Relaxed structures: RbYbS2

In RbYbS2, every Yb atom was replaced by La, Gd, Er or Lu. Each began in the structure of RbYbS2, and the atoms and the lattice relaxed within its symmetry.

RbYbS2 (P63/mmc), relaxed in PBEsol (VASP):
{"group": "P6_3/mmc", "cell": {"a": 3.943, "c": 15.095}, "sites": [["Rb", "2c", "1/3", "2/3", 0.25], ["S", "4f", "1/3", "2/3", 0.5955], ["Yb", "2a", 0, 0, 0]]}

RbLaS2 (P63/mmc), relaxed in PBEsol (VASP):
{"group": "P6_3/mmc", "cell": {"a": 4.258, "c": 15.133}, "sites": [["La", "2a", 0, 0, 0], ["Rb", "2c", "1/3", "2/3", 0.25], ["S", "4f", "1/3", "2/3", 0.5996]]}

RbLaS2 (P63/mmc), relaxed in r2SCAN (VASP):
{"group": "P6_3/mmc", "cell": {"a": 4.305, "c": 15.374}, "sites": [["La", "2a", 0, 0, 0], ["Rb", "2c", "1/3", "2/3", 0.25], ["S", "4f", "1/3", "2/3", 0.5995]]}

RbLaS2 (P63/mmc), relaxed in HSE06 (VASP):
{"group": "P6_3/mmc", "cell": {"a": 4.297, "c": 15.384}, "sites": [["La", "2a", 0, 0, 0], ["Rb", "2c", "1/3", "2/3", 0.25], ["S", "4f", "1/3", "2/3", 0.599]]}

RbGdS2 (P63/mmc), spin-polarized, relaxed in PBEsol (VASP):
{"group": "P6_3/mmc", "cell": {"a": 4.06, "c": 15.116}, "sites": [["Gd", "2a", 0, 0, 0], ["Rb", "2c", "1/3", "2/3", 0.25], ["S", "4f", "1/3", "2/3", 0.5973]]}

RbGdS2 (P63/mmc), spin-polarized, relaxed in r2SCAN (VASP):
{"group": "P6_3/mmc", "cell": {"a": 4.106, "c": 15.334}, "sites": [["Gd", "2a", 0, 0, 0], ["Rb", "2c", "1/3", "2/3", 0.25], ["S", "4f", "1/3", "2/3", 0.597]]}

RbGdS2 (P63/mmc), spin-polarized, relaxed in HSE06 (VASP):
{"group": "P6_3/mmc", "cell": {"a": 4.111, "c": 15.334}, "sites": [["Gd", "2a", 0, 0, 0], ["Rb", "2c", "1/3", "2/3", 0.25], ["S", "4f", "1/3", "2/3", 0.5968]]}

RbLuS2 (P63/mmc), relaxed in PBEsol (VASP):
{"group": "P6_3/mmc", "cell": {"a": 3.933, "c": 15.097}, "sites": [["Lu", "2a", 0, 0, 0], ["Rb", "2c", "1/3", "2/3", 0.25], ["S", "4f", "1/3", "2/3", 0.5956]]}

RbLuS2 (P63/mmc), relaxed in HSE06 (VASP):
{"group": "P6_3/mmc", "cell": {"a": 3.999, "c": 15.314}, "sites": [["Lu", "2a", 0, 0, 0], ["Rb", "2c", "1/3", "2/3", 0.25], ["S", "4f", "1/3", "2/3", 0.5947]]}

RbLaS2 (P63/mmc), held on the lattice of RbYbS2, relaxed in PBEsol (VASP):
{"group": "P6_3/mmc", "cell": {"a": 3.943, "c": 15.095}, "sites": [["La", "2a", 0, 0, 0], ["Rb", "2c", "1/3", "2/3", 0.25], ["S", "4f", "1/3", "2/3", 0.6069]]}

RbLaS2 (P63/mmc), held on the lattice of RbYbS2, relaxed in r2SCAN (VASP):
{"group": "P6_3/mmc", "cell": {"a": 3.981, "c": 15.287}, "sites": [["La", "2a", 0, 0, 0], ["Rb", "2c", "1/3", "2/3", 0.25], ["S", "4f", "1/3", "2/3", 0.6065]]}

RbLaS2 (P63/mmc), held on the lattice of RbYbS2, relaxed in HSE06 (VASP):
{"group": "P6_3/mmc", "cell": {"a": 3.982, "c": 15.279}, "sites": [["La", "2a", 0, 0, 0], ["Rb", "2c", "1/3", "2/3", 0.25], ["S", "4f", "1/3", "2/3", 0.6059]]}
